Relaxed structures: Ni2GaSi

In Ni2GaSi, one Ni atom in 16 was replaced by Co, Zn or Pd. All runs used one cell of 32 atoms, in which the atoms and the lattice relaxed.

Ni2GaSi (P4/mmm), relaxed in HSE06:
{"group": "P4/mmm", "cell": {"a": 2.793, "c": 5.853}, "sites": [["Ga", "1c", 0.5, 0.5, 0], ["Ni", "2g", 0, 0, 0.2795], ["Si", "1d", 0.5, 0.5, 0.5]]}

Co substituting for Ni in Ni2GaSi (P4/mmm), 1 in 16, relaxed in r2SCAN:
{"group": "I4mm", "cell": {"a": 7.843, "c": 11.84}, "sites": [["Co", "2a", 0, 0, 0.1458], ["Ga", "8d", 0, 0.2476, 0.001], ["Ga", "8d", 0, 0.2518, 0.4995], ["Ni", "2a", 0, 0, 0.3652], ["Ni", "2a", 0, 0, 0.6374], ["Ni", "2a", 0, 0, 0.8588], ["Ni", "4b", 0, 0.5, 0.1392], ["Ni", "4b", 0, 0.5, 0.3593], ["Ni", "8c", 0.2483, 0.2483, 0.8603], ["Ni", "8c", 0.25, 0.25, 0.139], ["Si", "8d", 0, 0.2477, 0.2502], ["Si", "8d", 0, 0.2499, 0.7489]]}

Co substituting for Ni in Ni2GaSi (P4/mmm), 1 in 16, relaxed in PBEsol:
{"group": "I4mm", "cell": {"a": 7.854, "c": 11.821}, "sites": [["Co", "2a", 0, 0, 0.1455], ["Ga", "8d", 0, 0.2475, 0.001], ["Ga", "8d", 0, 0.2519, 0.4994], ["Ni", "2a", 0, 0, 0.3655], ["Ni", "2a", 0, 0, 0.6369], ["Ni", "2a", 0, 0, 0.8591], ["Ni", "4b", 0, 0.5, 0.139], ["Ni", "4b", 0, 0.5, 0.3596], ["Ni", "8c", 0.2482, 0.2482, 0.8606], ["Ni", "8c", 0.2499, 0.2499, 0.1388], ["Si", "8d", 0, 0.2478, 0.2503], ["Si", "8d", 0, 0.2499, 0.7488]]}

Co substituting for Ni in Ni2GaSi (P4/mmm), 1 in 16, relaxed in HSE06:
{"group": "I4mm", "cell": {"a": 7.876, "c": 11.75}, "sites": [["Co", "2a", 0, 0, 0.1479], ["Ga", "8d", 0, 0.2469, 0.0013], ["Ga", "8d", 0, 0.2521, 0.4994], ["Ni", "2a", 0, 0, 0.3669], ["Ni", "2a", 0, 0, 0.6375], ["Ni", "2a", 0, 0, 0.8583], ["Ni", "4b", 0, 0.5, 0.139], ["Ni", "4b", 0, 0.5, 0.3586], ["Ni", "8c", 0.248, 0.248, 0.86], ["Ni", "8c", 0.2495, 0.2495, 0.6392], ["Si", "8d", 0, 0.2468, 0.2501], ["Si", "8d", 0, 0.2501, 0.7487]]}

Zn substituting for Ni in Ni2GaSi (P4/mmm), 1 in 16, relaxed in r2SCAN:
{"group": "I4mm", "cell": {"a": 7.955, "c": 11.733}, "sites": [["Ga", "8d", 0, 0.2463, 0.5016], ["Ga", "8d", 0, 0.259, 0.9961], ["Ni", "2a", 0, 0, 0.3518], ["Ni", "2a", 0, 0, 0.6408], ["Ni", "2a", 0, 0, 0.8619], ["Ni", "4b", 0, 0.5, 0.14], ["Ni", "4b", 0, 0.5, 0.3631], ["Ni", "8c", 0.2455, 0.2455, 0.14], ["Ni", "8c", 0.2495, 0.2495, 0.3614], ["Si", "8d", 0, 0.2492, 0.7499], ["Si", "8d", 0, 0.2589, 0.2546], ["Zn", "2a", 0, 0, 0.1247]]}

Zn substituting for Ni in Ni2GaSi (P4/mmm), 1 in 16, relaxed in PBEsol:
{"group": "I4mm", "cell": {"a": 7.961, "c": 11.719}, "sites": [["Ga", "8d", 0, 0.2462, 0.5016], ["Ga", "8d", 0, 0.2595, 0.9962], ["Ni", "2a", 0, 0, 0.3524], ["Ni", "2a", 0, 0, 0.6407], ["Ni", "2a", 0, 0, 0.8628], ["Ni", "4b", 0, 0.5, 0.1399], ["Ni", "4b", 0, 0.5, 0.363], ["Ni", "8c", 0.246, 0.246, 0.1397], ["Ni", "8c", 0.2494, 0.2494, 0.3617], ["Si", "8d", 0, 0.249, 0.7501], ["Si", "8d", 0, 0.2584, 0.2544], ["Zn", "2a", 0, 0, 0.1238]]}

Zn substituting for Ni in Ni2GaSi (P4/mmm), 1 in 16, relaxed in HSE06:
{"group": "I4mm", "cell": {"a": 8.0, "c": 11.64}, "sites": [["Ga", "8d", 0, 0.2461, 0.5016], ["Ga", "8d", 0, 0.2597, 0.9959], ["Ni", "2a", 0, 0, 0.3484], ["Ni", "2a", 0, 0, 0.6404], ["Ni", "2a", 0, 0, 0.8609], ["Ni", "4b", 0, 0.5, 0.141], ["Ni", "4b", 0, 0.5, 0.3637], ["Ni", "8c", 0.245, 0.245, 0.1402], ["Ni", "8c", 0.2493, 0.2493, 0.3613], ["Si", "8d", 0, 0.249, 0.7499], ["Si", "8d", 0, 0.2605, 0.2552], ["Zn", "2a", 0, 0, 0.1241]]}

Pd substituting for Ni in Ni2GaSi (P4/mmm), 1 in 16, relaxed in r2SCAN:
{"group": "I4mm", "cell": {"a": 7.917, "c": 11.863}, "sites": [["Ga", "8d", 0, 0.2476, 0.5009], ["Ga", "8d", 0, 0.2601, 0.9959], ["Ni", "2a", 0, 0, 0.3578], ["Ni", "2a", 0, 0, 0.6421], ["Ni", "2a", 0, 0, 0.8636], ["Ni", "4b", 0, 0.5, 0.1409], ["Ni", "4b", 0, 0.5, 0.3604], ["Ni", "8c", 0.2471, 0.2471, 0.6411], ["Ni", "8c", 0.2476, 0.2476, 0.3603], ["Pd", "2a", 0, 0, 0.1267], ["Si", "8d", 0, 0.2489, 0.752], ["Si", "8d", 0, 0.2552, 0.2516]]}

Pd substituting for Ni in Ni2GaSi (P4/mmm), 1 in 16, relaxed in PBEsol:
{"group": "I4mm", "cell": {"a": 7.921, "c": 11.841}, "sites": [["Ga", "8d", 0, 0.2477, 0.5009], ["Ga", "8d", 0, 0.26, 0.9961], ["Ni", "2a", 0, 0, 0.3582], ["Ni", "2a", 0, 0, 0.6418], ["Ni", "2a", 0, 0, 0.8639], ["Ni", "4b", 0, 0.5, 0.1408], ["Ni", "4b", 0, 0.5, 0.3606], ["Ni", "8c", 0.2471, 0.2471, 0.6408], ["Ni", "8c", 0.2477, 0.2477, 0.3605], ["Pd", "2a", 0, 0, 0.1269], ["Si", "8d", 0, 0.2488, 0.7519], ["Si", "8d", 0, 0.2548, 0.2515]]}

Pd substituting for Ni in Ni2GaSi (P4/mmm), 1 in 16, relaxed in HSE06:
{"group": "I4mm", "cell": {"a": 7.945, "c": 11.776}, "sites": [["Ga", "8d", 0, 0.2478, 0.5009], ["Ga", "8d", 0, 0.2592, 0.996], ["Ni", "2a", 0, 0, 0.3576], ["Ni", "2a", 0, 0, 0.6418], ["Ni", "2a", 0, 0, 0.8619], ["Ni", "4b", 0, 0.5, 0.141], ["Ni", "4b", 0, 0.5, 0.3606], ["Ni", "8c", 0.2475, 0.2475, 0.6413], ["Ni", "8c", 0.2477, 0.2477, 0.36], ["Pd", "2a", 0, 0, 0.1284], ["Si", "8d", 0, 0.2493, 0.7515], ["Si", "8d", 0, 0.2558, 0.2521]]}
